Relaxed structures: ZrMoN2

Films of ZrMoN2 with (010) faces were cut to different thicknesses. Each has the bulk's composition, and bare surfaces. Indices refer to the conventional cell of the ordered crystal (Pnma). The in-plane lattice was held at the bulk's, and all atoms relaxed.

ZrMoN2 (Pnma), relaxed in PBEsol:
{"group": "Pnma", "cell": {"a": 5.456, "b": 3.029, "c": 10.437}, "sites": [["Mo", "4c", 0.0708, 0.75, 0.5951], ["N", "4c", 0.1625, 0.25, 0.2462], ["N", "4c", 0.2251, 0.75, 0.0005], ["Zr", "4c", 0.0861, 0.25, 0.8497]]}

The (010) surface of ZrMoN2 (Pnma), 4.5 Å film, relaxed in r2SCAN:
24
Lattice="10.4738 0 0 0 5.5178 0 0 0 16.0293" pbc="T T F"
Zr 9.178 0.208 6.499
N 5.265 1.438 6.503
Zr 6.532 2.966 6.499
N 10.446 4.197 6.503
N 2.504 1.016 6.598
N 2.733 3.774 6.598
Mo 1.193 2.517 6.755
Mo 4.044 5.276 6.755
Mo 6.309 0.352 8.015
N 10.293 1.167 8.015
N 7.654 2.033 8.015
Zr 3.771 2.384 8.015
Mo 9.402 3.111 8.015
N 5.417 3.926 8.015
N 8.057 4.792 8.015
Zr 1.466 5.143 8.015
Mo 1.193 2.517 9.275
Mo 4.044 5.276 9.275
N 2.504 1.016 9.432
N 2.733 3.774 9.432
Zr 9.178 0.208 9.53
N 5.265 1.438 9.526
Zr 6.532 2.966 9.53
N 10.446 4.197 9.526

The (010) surface of ZrMoN2 (Pnma), 4.5 Å film, relaxed in PBEsol:
24
Lattice="10.4372 0 0 0 5.4559 0 0 0 16.0293" pbc="T T F"
Zr 9.152 0.222 6.516
N 5.249 1.394 6.486
Zr 6.504 2.95 6.516
N 10.407 4.122 6.486
N 2.505 1.002 6.589
N 2.714 3.73 6.589
Mo 1.197 2.476 6.754
Mo 4.022 5.204 6.754
Mo 6.32 0.375 8.015
N 10.284 1.181 8.015
N 7.651 2.001 8.015
Zr 3.771 2.365 8.015
Mo 9.336 3.103 8.015
N 5.372 3.909 8.015
N 8.005 4.729 8.015
Zr 1.448 5.092 8.015
Mo 1.197 2.476 9.275
Mo 4.022 5.204 9.275
N 2.505 1.002 9.44
N 2.714 3.73 9.44
Zr 9.152 0.222 9.513
N 5.249 1.394 9.543
Zr 6.504 2.95 9.513
N 10.407 4.122 9.543

The (010) surface of ZrMoN2 (Pnma), 6.1 Å film, relaxed in r2SCAN:
32
Lattice="10.4738 0 0 0 5.5178 0 0 0 17.5439" pbc="T T F"
N 5.255 1.499 6.489
N 10.455 4.258 6.489
Zr 9.174 0.296 6.56
N 2.514 1.01 6.58
Zr 6.537 3.055 6.56
N 2.723 3.769 6.58
Mo 1.115 2.545 6.691
Mo 4.122 5.304 6.691
Zr 3.722 2.369 7.839
Zr 1.515 5.128 7.839
N 7.694 2.005 7.892
N 8.017 4.764 7.892
Mo 6.282 0.386 7.992
N 10.446 1.253 8.008
Mo 9.429 3.145 7.992
N 5.265 4.012 8.008
N 5.209 1.506 9.536
N 0.028 4.265 9.536
Mo 1.045 2.372 9.552
Mo 4.192 5.131 9.552
Zr 8.959 0.39 9.705
N 2.457 0.754 9.652
Zr 6.752 3.149 9.705
N 2.78 3.513 9.652
Mo 6.352 0.214 10.853
Mo 9.359 2.973 10.853
N 7.751 1.749 10.964
Zr 3.937 2.463 10.984
N 7.96 4.508 10.964
Zr 1.3 5.222 10.984
N 0.018 1.26 11.055
N 5.218 4.019 11.055

The (010) surface of ZrMoN2 (Pnma), 6.1 Å film, relaxed in PBEsol:
32
Lattice="10.4372 0 0 0 5.4559 0 0 0 17.5439" pbc="T T F"
N 5.234 1.458 6.482
N 10.422 4.186 6.482
Zr 9.135 0.288 6.574
N 2.51 1.002 6.587
Zr 6.521 3.016 6.574
N 2.709 3.73 6.587
Mo 1.129 2.504 6.708
Mo 4.089 5.232 6.708
N 7.684 1.962 7.901
Zr 3.726 2.341 7.862
N 7.972 4.689 7.901
Zr 1.493 5.069 7.862
Mo 6.281 0.392 7.992
N 10.41 1.245 8.016
Mo 9.375 3.12 7.992
N 5.246 3.973 8.016
N 5.192 1.483 9.528
N 0.027 4.211 9.528
N 2.465 0.766 9.643
Mo 1.063 2.336 9.552
N 2.753 3.494 9.643
Mo 4.156 5.064 9.552
Zr 8.944 0.387 9.682
Zr 6.711 3.114 9.682
Mo 6.348 0.223 10.836
Mo 9.308 2.951 10.836
N 7.728 1.726 10.957
Zr 3.916 2.44 10.97
N 7.928 4.454 10.957
Zr 1.302 5.168 10.97
N 0.016 1.27 11.062
N 5.203 3.998 11.062

The (010) surface of ZrMoN2 (Pnma), 7.6 Å film, relaxed in r2SCAN:
40
Lattice="10.4738 0 0 0 5.5178 0 0 0 19.0586" pbc="T T F"
Zr 9.193 0.224 6.527
N 5.235 1.465 6.475
Zr 6.518 2.982 6.527
N 0.001 4.224 6.475
N 2.509 0.951 6.586
N 2.728 3.71 6.586
Mo 1.132 2.485 6.673
Mo 4.105 5.244 6.673
N 7.72 1.969 7.934
Zr 3.681 2.305 7.92
N 7.991 4.728 7.934
Zr 1.556 5.064 7.92
Mo 6.241 0.364 7.999
N 10.448 1.233 7.984
Mo 9.47 3.123 7.999
N 5.263 3.992 7.984
Zr 8.9 0.539 9.529
N 2.547 0.892 9.529
N 5.306 1.522 9.529
Mo 0.993 2.383 9.529
Zr 6.811 3.298 9.529
N 2.69 3.651 9.529
N 10.404 4.281 9.529
Mo 4.244 5.142 9.529
Mo 6.241 0.364 11.06
N 10.448 1.233 11.074
N 7.72 1.969 11.125
Zr 3.681 2.305 11.139
Mo 9.47 3.123 11.06
N 5.263 3.992 11.074
N 7.991 4.728 11.125
Zr 1.556 5.064 11.139
Mo 1.132 2.485 12.386
Mo 4.105 5.244 12.386
Zr 9.193 0.224 12.532
N 2.509 0.951 12.472
Zr 6.518 2.982 12.532
N 2.728 3.71 12.472
N 5.235 1.465 12.583
N 0.001 4.224 12.583

The (010) surface of ZrMoN2 (Pnma), 7.6 Å film, relaxed in PBEsol:
40
Lattice="10.4372 0 0 0 5.4559 0 0 0 19.0586" pbc="T T F"
N 5.222 1.426 6.473
N 10.434 4.154 6.473
Zr 9.146 0.229 6.565
N 2.505 0.951 6.589
Zr 6.51 2.957 6.565
N 2.713 3.679 6.589
Mo 1.145 2.452 6.688
Mo 4.074 5.18 6.688
Zr 3.688 2.287 7.937
Zr 1.531 5.015 7.937
Mo 6.238 0.374 8.009
N 10.426 1.233 7.992
N 7.722 1.918 7.951
Mo 9.418 3.101 8.009
N 5.23 3.961 7.992
N 7.934 4.646 7.951
Zr 8.889 0.524 9.529
N 2.552 0.901 9.529
N 5.284 1.503 9.529
Mo 1.014 2.352 9.529
Zr 6.767 3.252 9.529
N 2.666 3.629 9.529
N 10.372 4.231 9.529
Mo 4.205 5.08 9.529
Mo 6.238 0.374 11.049
Mo 9.418 3.101 11.049
N 10.426 1.233 11.066
N 7.722 1.918 11.108
Zr 3.688 2.287 11.122
N 5.23 3.961 11.066
N 7.934 4.646 11.108
Zr 1.531 5.015 11.122
Mo 1.145 2.452 12.371
Mo 4.074 5.18 12.371
Zr 9.146 0.229 12.494
N 2.505 0.951 12.469
Zr 6.51 2.957 12.494
N 2.713 3.679 12.469
N 5.222 1.426 12.586
N 10.434 4.154 12.586
